Monoclinic NiAu5In4 from first principles

The starting structure is a calculated one from the Alexandria database (agm006125959).

Method
We optimised the atoms and lattice with plane-wave r2SCAN in our DFT code, keeping the symmetry. We then ran the hybrid HISS (our DFT code) on the result. For comparison we relaxed it with PBEsol (our DFT code) and the machine-learned potential MACE-MPA-0.

Computing times, on virtual CPUs of a shared AMD EPYC server
Method | k-points | One run
r2SCAN (our DFT code) | 7×6×7 | 2.3 min on 1 CPU
r2SCAN (VASP) | 7×6×7 | not given
PBEsol (our DFT code) | 7×6×7 | 1.8 min on 1 CPU
r2SCAN (our DFT code, second run) | 7×6×7 | 51 s on 2 CPUs
HSE06 (our DFT code) | 7×6×7 | 45 s on 16 CPUs
HISS (our DFT code) | 7×6×7 | 49 s on 16 CPUs
MACE-MPA-0 | n/a | under 1 s on 1 CPU
One run is the wall time to compute the 10-atom cell from scratch, at fixed geometry with those k-points, plus any analysis of its bands, orbitals and charges, which differs between methods.

The properties listed below are for a state with no moment on Ni. HISS tends to make a metal's bands too wide and its moments too large, so a GGA is often nearer to measurement. HISS is a doubly range-separated hybrid on PBE, with exact exchange only at middle range. The density of states is a broadened average over interpolated bands, and can be 20% or more from the value at the Fermi level itself.

Structure
data_NiAu5In4
_symmetry_space_group_name_H-M 'C2/m'
_symmetry_Int_Tables_number 12
_cell_length_a 18.775
_cell_length_b 4.03
_cell_length_c 5.458
_cell_angle_alpha 90
_cell_angle_beta 99.24
_cell_angle_gamma 90
loop_
_atom_site_label
_atom_site_fract_x
_atom_site_fract_y
_atom_site_fract_z
Ni1 0 0 0
In1 0.1264 0 0.2919
In2 0.4315 0 0.1729
Au1 0 0 0.5
Au2 0.7122 0 0.1164
Au3 0.3057 0 0.392

Properties
Property | r2SCAN | PBEsol | MACE-MPA-0 | HISS
Formation energy (eV/atom) | −0.199 | −0.156 | −0.163 | n/a
Volume per atom (Å³) | 20.38 | 19.90 | 21.25 | n/a
Bulk modulus (GPa) | n/a | 103 | 75 | n/a
Density of states at E_F (states/eV per atom) | 0.41 | 0.42 | n/a | 0.34
Highest phonon at Γ (cm⁻¹) | n/a | 202 | 179 | n/a

It has no band gap in r2SCAN. It has none in HSE06 or HISS either.

Stability
At 0 K, PBEsol finds no imaginary vibration at the zone centre.